Computed properties of TiZrW2C4 (P2/m)

TiZrW2C4 was derived from HfZrW2C4 (P2/m; itself made from HfWC2 by substitution) by replacing Hf by Ti.

Our DFT code relaxed the cell in r2SCAN, with our DFT code's soft PAW datasets, plane waves to 500 eV, Gaussian smearing of 0.1 eV. That geometry also served for RPA@r2SCAN (VASP). A copy was also relaxed with the hybrid HSE06 (our DFT code).

Computing times, on virtual CPUs of a shared AMD EPYC server
Method | k-points | One run
r2SCAN (our DFT code) | 7×12×7 | 85 s on 1 CPU
OFR2 (VASP) | 7×12×7 | not given
r2SCAN+SOC (our DFT code) | 7×12×7 | 1.9 min on 2 CPUs
HSE06 (our DFT code) | 6×10×6 | 70 s on 4 CPUs
HISS (our DFT code) | 6×10×6 | 91 s on 4 CPUs
RPA@r2SCAN (VASP) | n/a | not given
One run is the wall time to compute the 8-atom cell from scratch, at fixed geometry with those k-points, plus any analysis of its bands, orbitals and charges, which differs between methods. The RPA's time for a cell covers about twenty starts of its program, on the primitive cell and several k-meshes, which count as one run.

The formation energy's elemental references include diamond-cubic C. The RPA's numerical error is about 5 meV per atom in a crystal with a clear gap and 15 in one without, or at times three times that, so it doesn't resolve smaller differences. HSE06 tends to make a metal's bands too wide and its moments too large, so a GGA is often nearer to measurement. The density of states is a broadened average over interpolated bands, and can be 20% or more from the value at the Fermi level itself.

Formation energy (eV/atom): r2SCAN gives −0.524, HSE06 gives −0.478, RPA@r2SCAN gives −0.480
Volume per atom (Å³): r2SCAN gives 10.87, HSE06 gives 10.70
Bulk modulus (GPa): r2SCAN gives 312
Density of states at E_F (states/eV per atom): r2SCAN gives 0.28, HSE06 gives 0.23
Shear modulus (GPa): r2SCAN gives 218

It has no band gap in r2SCAN. It has none in HSE06 or HISS either.

At 0 K, the machine-learned potential PET-OMAD-S finds it unstable, with imaginary vibration at the zone centre (down to 89i cm⁻¹).

The crystal is monoclinic (P2/m). Its primitive cell in extended XYZ format, in Å:
8
Lattice="5.4115 0 0.0029 0 3.1267 0 -1.8011 0 5.139" pbc="T T T"
C 0.044 0 3.82
C 3.567 0 1.322
C 2.663 1.563 3.798
C 0.947 1.563 1.344
Zr 0 0 0
Ti 2.706 1.563 0.001
W 1.805 0 2.571
W -0.901 1.563 2.569